ScHf2NbO8 (I-4)

The starting structure is that of ZrSiO4 (I4_1/a), with Si replaced by Hf and Zr replaced by equal parts of Sc and Nb in one ordered arrangement.

We optimised the atoms and lattice with plane-wave HSE06 in our DFT code, keeping the symmetry. For comparison we relaxed it with r2SCAN (our DFT code), the machine-learned potential MACE-MPA-0 and r2SCAN+rVV10 (our DFT code).

Computing times, on virtual CPUs of a shared AMD EPYC server
Method | k-points | One run
HSE06 (our DFT code) | 6×6×6 | 77 s on 4 CPUs
HSE06 (VASP) | 3×3×3 | not given
r2SCAN (our DFT code) | 6×6×6 | 51 s on 1 CPU
r2SCAN+rVV10 (our DFT code) | 6×6×6 | 36 s on 1 CPU
MVS (VASP) | 6×6×6 | not given
TPSSh (VASP) | 3×3×3 | not given
HSE06+BSE (VASP) | 5×5×5 | not given
MACE-MPA-0 | n/a | under 1 s on 1 CPU
One run is the wall time to compute the 12-atom cell from scratch, at fixed geometry with those k-points, plus any analysis of its bands, orbitals and charges, which differs between methods. Semilocal runs correct the energies, forces and stresses of HSE06 (VASP) for a coarse k-mesh, and a single run's time leaves them out. The time of a method with +BSE in its name includes its semilocal bands and screening, but not the run whose gap it borrows.

{"space_group": "I-4 (No. 82)", "abc_angstrom": [5.032, 5.032, 10.373], "angles": [90, 90, 90], "sites": [["O", "8g", 0.2284, 0.2782, 0.3437], ["O", "8g", 0.2831, 0.2136, 0.0983], ["Sc", "2b", 0, 0, 0.5], ["Nb", "2c", 0, 0.5, 0.25], ["Hf", "2a", 0, 0, 0], ["Hf", "2d", 0.5, 0, 0.25]]}

Hf has 8 O at 2.06 to 2.40 Å; Sc has 8 O at 2.08 to 2.43 Å; Nb has 4 O at 1.87 Å.

Band gap (eV): HSE06 gives 4.88, r2SCAN gives 3.68, r2SCAN+rVV10 gives 3.68
Formation energy (eV/atom): HSE06 gives −3.377, r2SCAN gives −3.535, MACE-MPA-0 gives −3.402, r2SCAN+rVV10 gives −3.600
Volume per atom (Å³): HSE06 gives 10.94, r2SCAN gives 10.98, MACE-MPA-0 gives 11.23, r2SCAN+rVV10 gives 10.88
Harmonic-mean electron mass (m_e): r2SCAN gives 1.946
Harmonic-mean hole mass (m_e): r2SCAN gives 1.84
Highest TO phonon at Γ (cm⁻¹): MACE-MPA-0 gives 786

In HSE06 the gap is indirect. Excitons were added by the Bethe-Salpeter equation (HSE06+BSE, in VASP), on PBEsol bands moved rigidly to the gap of HSE06. In tests, such excitons' binding energies lay up to 35% above those of published calculations. The ions are held still. In a polar crystal their screening weakens the real binding, at times severalfold if it is well under 1 eV. The equation's k-mesh and limited bands can put its refractive index 5% off, or 10% near the absorption edge. HSE06's gap is often 1 to 3 eV too narrow in a wide-gap crystal, and about 1 eV in a thin film, which puts the excitons too low by as much, and an index up to 15% too high. In HSE06+BSE, the lowest direct exciton's binding energy is 0.68 eV, the lowest bright exciton's energy is 4.43 eV and the mean refractive index at 589 nm is 2.32. The binding energy counts from the smallest direct gap, and that exciton is bright.

At 0 K, PBEsol in our DFT code finds it unstable, with imaginary vibration at the zone centre (down to 44i cm⁻¹).